Relaxed structures: Hg2SnSiP4

In Hg2SnSiP4, a fraction x of the Hg atoms was replaced by Cd. Every composition used one cell of 16 atoms with 4 of these sites, and the atoms and the lattice relaxed.

Hg2SnSiP4 (Ama2), relaxed in SG4 (VASP):
{"group": "Ama2", "cell": {"a": 8.124, "b": 8.092, "c": 11.13}, "sites": [["Hg", "4a", 0, 0, 0.9917], ["Hg", "4b", 0.25, 0.2356, 0.7478], ["P", "4b", 0.25, 0.0194, 0.3639], ["P", "4b", 0.25, 0.4769, 0.3693], ["P", "8c", 0.0227, 0.2413, 0.1341], ["Si", "4b", 0.25, 0.2621, 0.2506], ["Sn", "4a", 0, 0, 0.5084]]}

CdHg3Sn2Si2P8 (C2), relaxed in PBEsol (VASP):
{"group": "C2", "cell": {"a": 8.112, "b": 11.183, "c": 8.133, "beta": 90.01}, "sites": [["Cd", "2b", 0, 0.0047, 0.5], ["Hg", "2a", 0, 0.0092, 0], ["Hg", "4c", 0.2338, 0.2517, 0.7495], ["P", "4c", 0.0189, 0.637, 0.7504], ["P", "4c", 0.0239, 0.1298, 0.2515], ["P", "4c", 0.2414, 0.8665, 0.9789], ["P", "4c", 0.2436, 0.866, 0.5237], ["Si", "4c", 0.2369, 0.2495, 0.2485], ["Sn", "2a", 0, 0.4921, 0], ["Sn", "2b", 0, 0.4931, 0.5]]}

CdHg3Sn2Si2P8 (C2), relaxed in SG4 (VASP):
{"group": "C2", "cell": {"a": 8.09, "b": 11.142, "c": 8.118, "beta": 90.01}, "sites": [["Cd", "2b", 0, 0.005, 0.5], ["Hg", "2a", 0, 0.0094, 0], ["Hg", "4c", 0.2344, 0.2517, 0.7493], ["P", "4c", 0.0194, 0.6369, 0.7505], ["P", "4c", 0.024, 0.1301, 0.2513], ["P", "4c", 0.2412, 0.8663, 0.9787], ["P", "4c", 0.2435, 0.8658, 0.5242], ["Si", "4c", 0.2366, 0.2497, 0.2483], ["Sn", "2a", 0, 0.4918, 0], ["Sn", "2b", 0, 0.4929, 0.5]]}

CdHgSnSiP4 (Ama2), relaxed in PBEsol (VASP) (doubtful: two programs disagree under PBEsol):
{"group": "Ama2", "cell": {"a": 8.157, "b": 8.14, "c": 11.109}, "sites": [["Cd", "4b", 0.25, 0.2421, 0.7488], ["Hg", "4a", 0, 0, 0.99], ["P", "4b", 0.25, 0.0216, 0.366], ["P", "4b", 0.25, 0.4794, 0.3665], ["P", "8c", 0.0226, 0.2403, 0.134], ["Si", "4b", 0.25, 0.2626, 0.2504], ["Sn", "4a", 0, 0, 0.5103]]}

CdHgSnSiP4 (Ama2), relaxed in SG4 (VASP):
{"group": "Ama2", "cell": {"a": 8.162, "b": 8.123, "c": 11.035}, "sites": [["Cd", "4b", 0.25, 0.2435, 0.7486], ["Hg", "4a", 0, 0, 0.9887], ["P", "4b", 0.25, 0.0227, 0.367], ["P", "4b", 0.25, 0.4796, 0.366], ["P", "8c", 0.0233, 0.2397, 0.1341], ["Si", "4b", 0.25, 0.2628, 0.2503], ["Sn", "4a", 0, 0, 0.5112]]}

Cd3HgSn2Si2P8 (C2), relaxed in PBEsol (VASP):
{"group": "C2", "cell": {"a": 8.136, "b": 11.109, "c": 8.16, "beta": 90.01}, "sites": [["Cd", "2b", 0, 0.0069, 0.5], ["Cd", "4c", 0.2406, 0.2511, 0.7497], ["Hg", "2a", 0, 0.0115, 0], ["P", "4c", 0.0213, 0.1323, 0.2515], ["P", "4c", 0.0216, 0.6346, 0.7504], ["P", "4c", 0.2403, 0.8666, 0.9781], ["P", "4c", 0.2424, 0.866, 0.5238], ["Si", "4c", 0.2359, 0.2497, 0.2488], ["Sn", "2a", 0, 0.4899, 0], ["Sn", "2b", 0, 0.4911, 0.5]]}

Cd3HgSn2Si2P8 (C2), relaxed in SG4 (VASP):
{"group": "C2", "cell": {"a": 8.123, "b": 11.054, "c": 8.151, "beta": 90.01}, "sites": [["Cd", "2b", 0, 0.0075, 0.5], ["Cd", "4c", 0.2414, 0.2511, 0.7497], ["Hg", "2a", 0, 0.0121, 0], ["P", "4c", 0.0214, 0.1329, 0.2514], ["P", "4c", 0.0224, 0.6343, 0.7505], ["P", "4c", 0.2397, 0.8665, 0.9777], ["P", "4c", 0.2421, 0.8658, 0.5244], ["Si", "4c", 0.2361, 0.2497, 0.2486], ["Sn", "2a", 0, 0.4892, 0], ["Sn", "2b", 0, 0.4905, 0.5]]}

Cd2SnSiP4 (Ama2), relaxed in PBEsol (VASP) (doubtful: two programs disagree under PBEsol):
{"group": "Ama2", "cell": {"a": 8.151, "b": 8.135, "c": 11.122}, "sites": [["Cd", "4a", 0, 0, 0.992], ["Cd", "4b", 0.25, 0.2387, 0.7491], ["P", "4b", 0.25, 0.0213, 0.3643], ["P", "4b", 0.25, 0.4777, 0.3686], ["P", "8c", 0.0229, 0.2422, 0.1335], ["Si", "4b", 0.25, 0.265, 0.2503], ["Sn", "4a", 0, 0, 0.5086]]}

Cd2SnSiP4 (Ama2), relaxed in SG4 (VASP):
{"group": "Ama2", "cell": {"a": 8.141, "b": 8.124, "c": 11.072}, "sites": [["Cd", "4a", 0, 0, 0.9917], ["Cd", "4b", 0.25, 0.2394, 0.749], ["P", "4b", 0.25, 0.022, 0.3645], ["P", "4b", 0.25, 0.4776, 0.3681], ["P", "8c", 0.0235, 0.242, 0.1337], ["Si", "4b", 0.25, 0.2649, 0.2503], ["Sn", "4a", 0, 0, 0.509]]}
